Computed properties of Cr2NbVO8 (Pmmm)

Cr2NbVO8 was derived from Ti2NbVO8 (Pmmm; itself made from TiO2 by substitution) by replacing Ti by Cr.

We optimised the atoms and lattice with plane-wave PBEsol in GPAW, keeping the symmetry. For comparison we relaxed it with the machine-learned potential PET-OMat-S and BLYP (VASP).

Computing times, on virtual CPUs of a shared Intel Xeon server
Method | k-points | One run
PBEsol (GPAW) | 11×5×5 | 3.2 min on 8 CPUs
BLYP (VASP) | 11×5×5 | not given
HSE06 (VASP) | 6×3×3 | not given
PET-OMat-S | n/a | under 1 s on 1 CPU
One run is the wall time to compute the 12-atom cell from scratch, at fixed geometry with those k-points, plus any analysis of its bands, orbitals and charges, which differs between methods.

A machine-learned potential finds that this structure, once disturbed, distorts and gains at least 15 meV per atom. The density of states is a broadened average over interpolated bands, and can be 20% or more from the value at the Fermi level itself. The spins were started parallel, and another order may lie lower.

data_Cr2NbVO8
_symmetry_space_group_name_H-M 'Pmmm'
_symmetry_Int_Tables_number 47
_cell_length_a 2.946
_cell_length_b 6.377
_cell_length_c 6.454
_cell_angle_alpha 90
_cell_angle_beta 90
_cell_angle_gamma 90
loop_
_atom_site_label
_atom_site_fract_x
_atom_site_fract_y
_atom_site_fract_z
O1 0.5 0 0.3027
O2 0 0.303 0.5
O3 0.5 0.5 0.2018
O4 0 0.1941 0
Cr1 0.5 0 0
Cr2 0.5 0.5 0.5
V1 0 0 0.5
Nb1 0 0.5 0

Property | PBEsol | PET-OMat-S | BLYP
Formation energy (eV/atom) | −2.268 | n/a | −2.334
Spin moment per atom (μB) | 0.50 | n/a | 0.50
Volume per atom (Å³) | 10.10 | 10.87 | 10.87
Bulk modulus (GPa) | n/a | 198 | n/a
Density of states within 0.4 eV of E_F (states/eV per atom) | 0.36 | n/a | 0.37

It has no band gap in PBEsol, and the states at the Fermi level are mainly Cr d and V d.

At 0 K, PET-OMat-S finds it unstable, with imaginary vibration at the zone centre (down to 195i cm⁻¹).